Relaxed structures: BaSb2P

One point defect at a time was put into BaSb2P: Sb-on-P antisite; Ba vacancy. The perfect cell has 32 atoms. Its lattice was held, and the atoms relaxed.

BaSb2P (C2/m), relaxed in r2SCAN:
{"group": "C2/m", "cell": {"a": 12.397, "b": 8.613, "c": 5.35, "beta": 113.68}, "sites": [["Ba", "4i", 0.1754, 0, 0.3387], ["P", "4i", 0.0926, 0.5, 0.0242], ["Sb", "8j", 0.1005, 0.2607, 0.7521]]}

A neutral Sb-on-P antisite in BaSb2P (C2/m), 32-atom cell, relaxed in r2SCAN:
32
Lattice="2.187 8.6127 -4.8828 -2.187 8.6127 4.8828 12.3971 0 0.0961" pbc="T T T"
P 9.485 8.613 -4.679
Sb 6.583 6.559 -3.64
Sb 6.583 10.666 -3.64
Ba 3.505 8.613 -3.4
Ba 4.725 4.382 -1.571
Ba 10.966 8.613 -1.569
Ba 4.725 12.844 -1.571
Sb 1.795 2.272 -1.239
Sb 1.769 6.39 -1.182
Sb 8.052 6.516 -1.193
Sb 8.052 10.71 -1.193
Sb 1.769 10.836 -1.182
Sb 1.795 14.953 -1.239
Sb 8.008 2.075 -1.084
Sb 8.008 15.151 -1.084
Sb 5.031 8.613 -0.217
P 11.304 4.289 -0.039
P 11.304 12.936 -0.039
P 1.091 4.304 0.125
P 7.521 8.613 0.138
P 1.091 12.921 0.125
Sb 10.61 2.237 1.299
Sb 10.61 6.355 1.273
Sb 10.61 10.87 1.273
Sb 10.61 14.988 1.299
Sb 4.345 6.409 1.382
Sb 4.345 10.816 1.382
Ba 7.642 4.336 1.717
Ba 1.455 8.613 1.706
Ba 7.642 12.889 1.717
Ba 8.774 8.613 3.283
P 2.921 8.613 4.817

A neutral Sb-on-P antisite in BaSb2P (C2/m), 32-atom cell, relaxed in PBEsol:
32
Lattice="2.1559 8.4681 -4.8432 -2.1559 8.4681 4.8432 12.023 0 0.007" pbc="T T T"
P 9.252 8.468 -4.641
Ba 3.372 8.468 -3.393
Ba 4.631 4.316 -1.59
Ba 10.67 8.468 -1.632
Ba 4.631 12.62 -1.59
Sb 1.778 2.209 -1.201
Sb 7.842 6.369 -1.204
Sb 7.842 10.567 -1.204
Sb 1.778 14.727 -1.201
Sb 7.783 2.075 -1.091
Sb 1.75 6.322 -1.141
Sb 1.75 10.614 -1.141
Sb 7.783 14.861 -1.091
Sb 4.876 8.468 -0.322
P 10.943 4.22 -0.167
P 10.943 12.716 -0.167
P 7.349 8.468 0.133
P 1.091 4.237 0.172
P 1.091 12.699 0.172
Sb 10.263 6.284 1.147
Sb 10.263 10.652 1.147
Sb 4.222 2.048 1.158
Sb 10.252 2.176 1.178
Sb 10.252 14.76 1.178
Sb 4.222 14.889 1.158
Sb 4.175 6.281 1.295
Sb 4.175 10.655 1.295
Ba 7.369 4.277 1.651
Ba 1.365 8.468 1.675
Ba 7.369 12.66 1.651
Ba 8.516 8.468 3.19
P 2.768 8.468 4.687

A neutral Ba vacancy in BaSb2P (C2/m), 32-atom cell, relaxed in r2SCAN:
31
Lattice="2.187 8.6127 -4.8828 -2.187 8.6127 4.8828 12.3971 0 0.0961" pbc="T T T"
P 9.499 8.613 -4.689
Ba 4.691 4.407 -1.715
Ba 4.691 12.819 -1.715
Ba 10.999 8.613 -1.595
Sb 1.8 6.416 -1.244
Sb 7.958 6.56 -1.16
Sb 7.958 10.665 -1.16
Sb 1.8 10.81 -1.244
Sb 1.731 2.198 -1.105
Sb 1.731 15.028 -1.105
P 5.091 8.613 -0.071
P 11.284 4.327 -0.039
P 11.284 12.898 -0.039
P 1.077 4.351 0.084
P 1.077 12.874 0.084
P 7.278 8.613 0.209
Sb 4.493 2.089 1.164
Sb 4.493 15.137 1.164
Sb 10.55 2.3 1.299
Sb 10.657 6.402 1.292
Sb 4.422 6.553 1.283
Sb 4.422 10.672 1.283
Sb 10.657 10.824 1.292
Sb 10.55 14.926 1.299
Ba 7.626 4.358 1.737
Ba 1.431 8.613 1.686
Ba 7.626 12.868 1.737
Ba 8.927 8.613 3.464
Sb 5.824 6.554 3.771
Sb 5.824 10.671 3.771
P 2.945 8.613 4.777

A neutral Ba vacancy in BaSb2P (C2/m), 32-atom cell, relaxed in PBEsol:
31
Lattice="2.1559 8.4681 -4.8432 -2.1559 8.4681 4.8432 12.023 0 0.007" pbc="T T T"
P 9.264 8.468 -4.662
Ba 4.608 4.301 -1.717
Ba 10.714 8.468 -1.666
Ba 4.608 12.635 -1.717
Sb 1.806 6.358 -1.214
Sb 1.806 10.578 -1.214
Sb 7.776 2.066 -1.131
Sb 7.762 6.431 -1.137
Sb 7.762 10.505 -1.137
Sb 7.776 14.87 -1.131
Sb 1.718 2.12 -0.992
Sb 1.718 14.816 -0.992
P 10.932 4.269 -0.175
P 4.909 8.468 -0.201
P 10.932 12.667 -0.175
P 1.086 4.312 0.135
P 1.086 12.624 0.135
P 7.068 8.468 0.236
Sb 4.296 2.077 1.078
Sb 10.227 2.224 1.144
Sb 10.227 14.712 1.144
Sb 4.296 14.859 1.078
Sb 10.299 6.325 1.173
Sb 4.232 6.42 1.16
Sb 4.232 10.517 1.16
Sb 10.299 10.611 1.173
Ba 7.354 4.271 1.663
Ba 1.324 8.468 1.662
Ba 7.354 12.665 1.663
Ba 8.61 8.468 3.322
P 2.787 8.468 4.645
